Crystal record: HfTi2Zr6Ag3 (Cmmm)

This crystal was modelled from HfZr2Ag (P4/mmm) by replacing 66.7% of the Hf by Ti in an ordered pattern.

How was it computed?
We optimised the atoms and lattice with plane-wave r2SCAN, keeping the symmetry. For comparison we relaxed it with PBEsol and the machine-learned potential PET-MAD-S 1.6.

Computing times, on virtual CPUs of a shared AMD EPYC server
Method | k-points | One run
r2SCAN | 7×7×4 | 2.5 min on 1 CPU
PBEsol | 7×7×4 | 98 s on 1 CPU
PET-MAD-S 1.6 | n/a | under 1 s on 1 CPU
One run is the wall time to compute the 12-atom cell from scratch, at fixed geometry with those k-points, plus any analysis of its bands, orbitals and charges, which differs between methods.

The density of states is a broadened average over interpolated bands, and can be 20% or more from the value at the Fermi level itself.

Where are the atoms?
The crystal is orthorhombic (Cmmm). Its primitive cell in extended XYZ format, in Å:
12
Lattice="3.1196 3.1196 0 -3.1332 6.2528 0 0 0 8.4082" pbc="T T T"
Zr -1.56 7.799 2.096
Zr 1.555 4.684 2.12
Zr -1.583 4.702 2.096
Zr -1.56 7.799 6.312
Zr 1.555 4.684 6.288
Zr -1.583 4.702 6.312
Ag -3.132 6.252 4.204
Ag -0.005 3.124 4.204
Ag -0.01 6.249 4.204
Ti -3.11 6.229 0
Ti -0.033 6.272 0
Hf -0.005 3.124 0

What is known of its stability?
At 0 K, r2SCAN finds no imaginary vibration at the zone centre. Its r2SCAN energy of mixing from HfZr2Ag and TiZr2Ag in the P4/mmm structure is +6 meV/atom.

What does the calculation predict?
Property | r2SCAN | PBEsol | PET-MAD-S 1.6
Formation energy (eV/atom) | −0.059 | −0.086 | −0.003
Volume per atom (Å³) | 20.52 | 19.79 | 20.80
Bulk modulus (GPa) | n/a | 112 | 93
Density of states within 0.4 eV of E_F (states/eV per atom) | 0.84 | 0.86 | n/a
Shear modulus (GPa) | n/a | 45 | 27
Debye temperature from elasticity (K) | n/a | 291 | 231

It has no band gap in r2SCAN, and the states at the Fermi level are mainly Zr d.